Computed properties of MgZnGeS4 (Imma)

The starting structure is that of MgAl2O4 (Fd-3m), with O replaced by S and Al replaced by equal parts of Zn and Ge in one ordered arrangement.

Structure relaxed by r2SCAN in our DFT code. Also run on that structure: the hybrid HSE06+D3(BJ) (VASP). Relaxed separately: PBEsol (our DFT code) and the machine-learned potential MACE-MPA-0.

Computing times, on virtual CPUs of a shared Intel Xeon (Granite Rapids) server
Method | k-points | One run
r2SCAN (our DFT code) | 5×5×5 | 1.9 min on 2 CPUs
PBEsol (our DFT code) | 5×5×5 | 2.1 min on 1 CPU
mBJ (VASP) | 5×5×5 | not given
HSE06+D3(BJ) (VASP) | 3×3×3 | not given
MACE-MPA-0 | n/a | under 1 s on 1 CPU
One run is the wall time to compute the 14-atom cell from scratch, at fixed geometry with those k-points, plus any analysis of its bands, orbitals and charges, which differs between methods.

The formation energy's elemental references include the S8 molecule.

Property | Method and value
Band gap (eV) | r2SCAN gives 0.29, HSE06+D3(BJ) gives 0.91, PBEsol gives 0.03
Formation energy (eV/atom) | r2SCAN gives −0.756, PBEsol gives −0.652, MACE-MPA-0 gives −0.604
Volume per atom (Å³) | r2SCAN gives 19.62, PBEsol gives 19.35, MACE-MPA-0 gives 19.99
Bulk modulus (GPa) | PBEsol gives 75, MACE-MPA-0 gives 67
Shear modulus (GPa) | PBEsol gives 24, MACE-MPA-0 gives 19
Debye temperature from elasticity (K) | PBEsol gives 323, MACE-MPA-0 gives 292

At 0 K, r2SCAN finds no imaginary vibration at the zone centre.

data_MgZnGeS4
_symmetry_space_group_name_H-M 'Imma'
_symmetry_Int_Tables_number 74
_cell_length_a 7.308
_cell_length_b 7.329
_cell_length_c 10.257
_cell_angle_alpha 90
_cell_angle_beta 90
_cell_angle_gamma 90
loop_
_atom_site_label
_atom_site_fract_x
_atom_site_fract_y
_atom_site_fract_z
Mg1 0 0.25 0.1425
S1 0 0.023 0.729
S2 0.2295 0.25 0.5027
Zn1 0.25 0.25 0.75
Ge1 0 0 0.5

Mg has 4 S at 2.40 to 2.47 Å; Zn has 6 S at 2.48 to 2.54 Å; Ge has 6 S at 2.35 to 2.48 Å.